Relaxed structures: YLuGe2O7

In YLuGe2O7, a fraction x of the Ge atoms was replaced by Si. Every composition used one cell of 11 atoms with 2 of these sites, and the atoms and the lattice relaxed.

YLuSiGeO7 (P1), relaxed in PBEsol (VASP):
11
Lattice="3.4387 -4.491 -0.0213 3.4198 4.4765 -0.0066 -0.9869 0.01 4.7419" pbc="T T T"
Y 3.442 -1.781 -0.014
O 1.4 -1.462 1.006
O 1.493 1.431 0.999
O 3.867 -0.028 1.368
Ge 1.141 -0.005 1.937
O 2.879 -4.313 2.313
Si 4.733 0.002 2.766
O 1.954 -0.028 3.475
O 4.528 -1.366 3.665
O 4.418 1.334 3.689
Lu 2.449 1.707 4.714
